Relaxed structures: KBrF4

In KBrF4, one F atom in 16 was replaced by O, Cl or Se. All runs used one cell of 24 atoms, in which the atoms and the lattice relaxed.

KBrF4 (I4/mcm), relaxed in HSE06:
{"group": "I4/mcm", "cell": {"a": 6.261, "c": 11.201}, "sites": [["Br", "4d", 0, 0.5, 0], ["F", "16l", 0.1513, 0.3487, 0.1197], ["K", "4a", 0, 0, 0.25]]}

KBrF4 (I4/mcm), relaxed in PBEsol:
{"group": "I4/mcm", "cell": {"a": 6.2, "c": 11.105}, "sites": [["Br", "4d", 0, 0.5, 0], ["F", "16l", 0.1546, 0.3454, 0.1221], ["K", "4a", 0, 0, 0.25]]}

O substituting for F in KBrF4 (I4/mcm), 1 in 16, spin-polarized, relaxed in HSE06:
24
Lattice="-3.1105 3.0863 -5.6558 3.0863 -3.1105 -5.6558 -6.2904 -6.2904 -0.0267" pbc="T T T"
F -4.107 -5.287 -10.012
F -2.196 -0.993 -9.934
K -6.245 -6.36 -8.46
K -3.09 -3.165 -8.457
F -4.234 -7.332 -7.111
F -2.257 -5.355 -7.029
F -5.296 -4.094 -7.023
F -1.004 -2.217 -6.966
F -4.085 -0.986 -7.046
F -2.185 0.914 -7.021
Br -6.241 -3.142 -5.685
Br -3.132 -0.034 -5.694
Br -3.169 -6.268 -5.618
Br -0.038 -3.136 -5.621
O -2.337 -5.435 -4.463
F -5.275 -4.095 -4.356
F -2.186 0.913 -4.369
F -4.144 -7.242 -4.328
F -0.981 -2.184 -4.278
F -4.077 -0.978 -4.332
K -6.348 -6.233 -2.804
K -3.153 -3.078 -2.801
F -4.082 -5.284 -1.367
F -2.205 -0.992 -1.311

O substituting for F in KBrF4 (I4/mcm), 1 in 16, spin-polarized, relaxed in PBEsol:
24
Lattice="-3.0631 3.0568 -5.6051 3.0568 -3.0631 -5.6051 -6.22 -6.22 -0.007" pbc="T T T"
F -4.087 -5.208 -9.878
F -2.131 -0.985 -9.826
K -6.178 -6.264 -8.37
K -3.067 -3.111 -8.392
F -4.164 -7.224 -7.004
F -2.209 -5.269 -7.006
F -5.207 -4.071 -6.965
F -4.048 -0.988 -6.99
F -2.127 0.933 -6.976
F -0.999 -2.15 -6.94
Br -6.173 -3.113 -5.615
Br -0.028 -3.088 -5.579
Br -3.086 -0.026 -5.63
Br -3.11 -6.17 -5.539
O -2.261 -5.321 -4.373
F -5.205 -4.084 -4.273
F -4.044 -0.984 -4.264
F -2.129 0.931 -4.283
F -4.119 -7.179 -4.243
F -0.982 -2.128 -4.221
K -6.261 -6.175 -2.765
K -3.107 -3.064 -2.787
F -4.068 -5.204 -1.36
F -2.147 -0.996 -1.335

O substituting for F in KBrF4 (I4/mcm), 1 in 16, spin-polarized, relaxed in r2SCAN:
24
Lattice="-3.0542 3.0416 -5.5884 3.0416 -3.0542 -5.5884 -6.1878 -6.1878 -0.014" pbc="T T T"
F -4.071 -5.18 -9.849
F -2.119 -0.986 -9.795
K -6.152 -6.234 -8.361
K -3.052 -3.103 -8.366
F -4.159 -7.207 -7.004
F -2.187 -5.235 -6.968
F -5.185 -4.057 -6.952
F -4.039 -0.991 -6.985
F -2.118 0.93 -6.964
F -0.995 -2.138 -6.925
Br -6.146 -3.098 -5.604
Br -0.023 -3.071 -5.565
Br -3.076 -0.028 -5.621
Br -3.098 -6.146 -5.52
O -2.258 -5.305 -4.353
F -5.173 -4.065 -4.261
F -4.033 -0.985 -4.252
F -2.121 0.927 -4.278
F -4.1 -7.148 -4.222
F -0.979 -2.113 -4.206
K -6.227 -6.146 -2.772
K -3.097 -3.046 -2.778
F -4.051 -5.179 -1.364
F -2.132 -0.988 -1.337

Cl substituting for F in KBrF4 (I4/mcm), 1 in 16, relaxed in HSE06:
24
Lattice="-3.2546 3.1161 -5.6689 3.1161 -3.2546 -5.6689 -6.3994 -6.3994 -0.1532" pbc="T T T"
F -4.254 -5.551 -10.109
F -2.334 -1.038 -9.999
K -6.485 -6.479 -8.682
K -3.106 -3.328 -8.399
F -4.395 -7.581 -7.323
F -2.473 -5.659 -7.277
F -5.511 -4.244 -7.116
F -1.006 -2.286 -7.014
F -4.195 -1.009 -7.044
F -2.3 0.885 -7.048
Br -3.432 -6.618 -5.938
Br -6.448 -3.262 -5.778
Br -0.032 -3.217 -5.665
Br -3.24 -0.055 -5.705
F -4.372 -7.558 -4.59
F -5.482 -4.184 -4.44
F -2.289 0.896 -4.376
Cl -2.29 -5.475 -4.337
F -0.969 -2.265 -4.33
F -4.181 -0.995 -4.338
K -6.41 -6.415 -3.014
K -3.259 -3.037 -2.73
F -4.175 -5.442 -1.447
F -2.217 -0.936 -1.345

Cl substituting for F in KBrF4 (I4/mcm), 1 in 16, relaxed in PBEsol:
24
Lattice="-3.2191 3.0934 -5.6107 3.0934 -3.2191 -5.6107 -6.316 -6.316 -0.1391" pbc="T T T"
F -4.189 -5.429 -9.962
F -2.289 -1.049 -9.865
K -6.393 -6.383 -8.587
K -3.061 -3.281 -8.31
F -4.353 -7.509 -7.259
F -2.415 -5.571 -7.214
F -5.416 -4.196 -7.055
F -0.996 -2.228 -6.965
F -4.16 -1.004 -7.009
F -2.241 0.915 -7.008
Br -3.383 -6.539 -5.86
Br -6.354 -3.198 -5.703
Br -3.196 -0.04 -5.654
Br -0.024 -3.18 -5.604
F -4.334 -7.49 -4.491
F -5.367 -4.127 -4.351
Cl -2.232 -5.388 -4.259
F -0.986 -2.226 -4.254
F -4.15 -0.994 -4.279
F -2.238 0.918 -4.303
K -6.32 -6.33 -2.976
K -3.218 -2.998 -2.699
F -4.134 -5.353 -1.444
F -2.165 -0.933 -1.354

Cl substituting for F in KBrF4 (I4/mcm), 1 in 16, relaxed in r2SCAN:
24
Lattice="-3.2064 3.0839 -5.5765 3.0839 -3.2064 -5.5765 -6.2977 -6.2977 -0.1351" pbc="T T T"
F -4.158 -5.39 -9.881
F -2.281 -1.049 -9.799
K -6.374 -6.354 -8.541
K -3.047 -3.267 -8.245
F -4.36 -7.505 -7.233
F -2.431 -5.576 -7.185
F -5.396 -4.191 -7.006
F -4.142 -0.997 -6.985
F -2.224 0.921 -6.965
F -0.981 -2.198 -6.932
Br -3.391 -6.536 -5.829
Br -6.326 -3.181 -5.656
Br -0.018 -3.163 -5.573
Br -3.183 -0.038 -5.62
F -4.339 -7.484 -4.454
F -5.329 -4.097 -4.305
F -4.14 -0.995 -4.25
F -2.23 0.915 -4.264
Cl -2.235 -5.38 -4.23
F -0.988 -2.22 -4.223
K -6.293 -6.313 -2.964
K -3.205 -2.986 -2.668
F -4.13 -5.335 -1.43
F -2.137 -0.92 -1.355

Se substituting for F in KBrF4 (I4/mcm), 1 in 16, spin-polarized, relaxed in HSE06:
24
Lattice="-3.3982 2.8946 -5.7056 2.8946 -3.3982 -5.7056 -6.7507 -6.7507 -0.5519" pbc="T T T"
F -4.665 -5.834 -10.224
F -2.867 -1.611 -10.225
K -0.385 -0.605 -8.746
K -3.435 -3.731 -8.609
F -5.077 -8.223 -8.089
F -2.528 0.619 -7.355
F -2.866 -6.013 -7.333
F -5.619 -4.316 -7.176
F -1.435 -2.687 -7.203
F -7.463 -2.472 -7.176
F -4.413 -1.267 -7.244
Br -4.052 -7.199 -6.335
Br -3.43 -0.284 -5.969
Br -0.442 -3.589 -5.849
Br -6.556 -3.41 -5.817
F -5.192 -8.338 -5.341
F -2.43 0.716 -4.694
F -5.583 -4.413 -4.519
F -1.359 -2.615 -4.519
F -4.332 -1.185 -4.542
Se -3.303 -6.449 -4.305
K -0.353 -0.133 -3.041
K -3.48 -3.183 -2.904
F -2.435 -1.183 -1.498

Se substituting for F in KBrF4 (I4/mcm), 1 in 16, spin-polarized, relaxed in PBEsol:
24
Lattice="-3.3241 2.8679 -5.6395 2.8679 -3.3241 -5.6395 -6.6464 -6.6464 -0.4985" pbc="T T T"
F -2.736 -1.555 -10.083
F -4.61 -5.701 -10.042
K -0.35 -0.504 -8.652
K -3.379 -3.622 -8.493
F -4.924 -8.02 -7.932
F -2.776 -5.872 -7.264
F -2.447 0.649 -7.276
F -1.385 -2.567 -7.157
F -4.367 -1.271 -7.183
F -5.534 -4.311 -7.088
F -7.407 -2.438 -7.088
Br -3.953 -7.049 -6.202
Br -3.371 -0.275 -5.883
Br -0.394 -3.49 -5.788
Br -6.47 -3.374 -5.714
F -5.124 -8.22 -5.195
F -2.369 0.727 -4.587
F -4.288 -1.192 -4.456
F -5.473 -4.382 -4.402
F -1.327 -2.508 -4.444
Se -3.215 -6.311 -4.158
K -0.276 -0.122 -3.013
K -3.394 -3.151 -2.853
F -2.339 -1.157 -1.518

Se substituting for F in KBrF4 (I4/mcm), 1 in 16, spin-polarized, relaxed in r2SCAN:
24
Lattice="-3.3347 2.8532 -5.6052 2.8532 -3.3347 -5.6052 -6.631 -6.631 -0.5266" pbc="T T T"
F -2.725 -1.55 -10.035
F -4.621 -5.701 -9.933
K -0.38 -0.527 -8.642
K -3.397 -3.621 -8.457
F -4.966 -8.06 -7.936
F -2.476 0.618 -7.278
F -2.767 -5.861 -7.24
F -4.398 -1.304 -7.18
F -1.395 -2.574 -7.139
F -5.533 -4.307 -7.004
F -7.401 -2.439 -7.004
Br -3.956 -7.05 -6.206
Br -3.394 -0.3 -5.883
Br -0.389 -3.483 -5.775
Br -6.467 -3.373 -5.637
F -5.119 -8.213 -5.195
F -2.39 0.704 -4.599
F -1.309 -2.484 -4.43
F -4.302 -1.208 -4.443
F -5.46 -4.38 -4.327
Se -3.211 -6.305 -4.159
K -0.286 -0.139 -3.036
K -3.38 -3.156 -2.852
F -2.334 -1.154 -1.534
